Magnetic moments of Mn3CrSiO7 (P63)

The starting structure is that of Mn4SiO7 (P63), with the Mn on one of its sites replaced by Cr.

Method
VASP relaxed the atoms and the lattice in PBE+U, with PBE PAW potentials (O, Si, Cr_pv, Mn_pv), a 520 eV cutoff, Gaussian smearing of 0.05 eV, U = 3.7 eV on Cr d, U = 3.9 eV on Mn d and 3×3×5 k-points along the computed cell's own vectors. r2SCAN was run once at that geometry, with no U, from the same starting spins. Its potential for Cr has the 3p shell in the core. The spins are collinear and spin–orbit coupling is left out, so no moment has an orbital part. An atom's moment is the part within a sphere round it, so the atoms' moments needn't add up to the cell's. In a test, such moments on V to Ni lay typically 0.2 to 0.4 μB from measured ordered moments. In a test, a search of spin orders like the one below ended with antiparallel spins for three in four known antiferromagnets, and with parallel ones for seven in eight ferromagnets.

Computing times, on virtual CPUs of a shared server
Method | k-points | Work | Runs | Total CPU time
PBE+U (VASP) | 3×3×5 | 1 cell of 24 atoms, relaxed | 6 | 1.9 h
r2SCAN (VASP) | 3×3×5 | 1 cell of 24 atoms, fixed geometry | 1 | 48 min
A total includes any relaxation, mostly from another method's geometry, and further runs for band edges, spin states, other properties or references, whose cells and meshes can differ.

In a metal, r2SCAN tends to overstate moments. The PBE+U formation energy is against the pure elements, each relaxed by the same method but with no U on Cr or Mn. It includes the fitted corrections of Wang et al. (2021) that the Materials Project uses: −0.687 eV for each O, −1.999 eV for each Cr and −1.668 eV for each Mn. In a test on known compounds, such values lay typically 0.05 eV per atom from measured enthalpies, and over 0.18 in one case of ten. It doesn't show whether the crystal is stable against other compounds.

Structure
The crystal is hexagonal (P63). Its 24-atom cell in extended XYZ format, in Å:
24
Lattice="8.0539 0 0 -4.0269 6.9749 0 0 0 4.9738" pbc="T T T"
O 4.027 2.325 1.157
O 0 4.65 3.644
O -2.506 6.576 3.652
O 4.442 5.459 1.165
O 1.106 1.117 1.165
O 2.921 5.858 3.652
O -0.415 1.516 3.652
O 6.533 0.399 1.165
O -0.415 6.094 1.029
O 5.07 3.406 3.516
O 2.569 2.687 3.516
O 1.458 4.287 1.029
O 4.442 0.881 3.516
O -1.043 3.569 1.029
Si 0 4.65 0.314
Si 4.027 2.325 2.801
Cr 0 0 2.407
Cr 0 0 4.894
Mn 3.305 4.154 4.955
Mn 2.804 0.786 4.955
Mn 5.971 2.036 4.955
Mn -1.945 4.939 2.468
Mn 1.223 6.189 2.468
Mn 0.722 2.821 2.468

Spin moments in μB, in the same order of atoms:
PBE+U: 0.03 0.03 −0.07 −0.07 −0.07 −0.07 −0.07 −0.07 0.02 0.02 0.02 0.02 0.02 0.02 0.02 0.02 2.93 2.93 4.51 4.51 4.51 4.51 4.51 4.51
r2SCAN: 0.06 0.06 0.01 0.01 0.01 0.01 0.01 0.01 0.06 0.06 0.06 0.06 0.06 0.06 0.02 0.02 2.77 2.77 4.41 4.41 4.41 4.41 4.41 4.41

Results
Net spin moment of the 24-atom cell: PBE+U gives 34.00 μB, r2SCAN gives 34.00 μB
Formation energy: PBE+U gives −2.352 eV/atom
Volume: PBE+U gives 11.64 Å³ per atom

In PBE+U the state given has parallel spins, and no gap or one of under 0.1 eV. Its spins started with sizes of 4 μB on Cr and 5 μB on Mn. The crystal was first relaxed from a start with parallel spins, and two other patterns of signs were then tried at that geometry. The first state is the one given. The nearest other had antiparallel spins that cancel, and lay 5 meV per atom of Cr or Mn above it. So small a difference leaves the true order open. The relaxation kept the symmetry of the atoms and their starting spins. Any distortions of under 0.02 Å were then averaged out.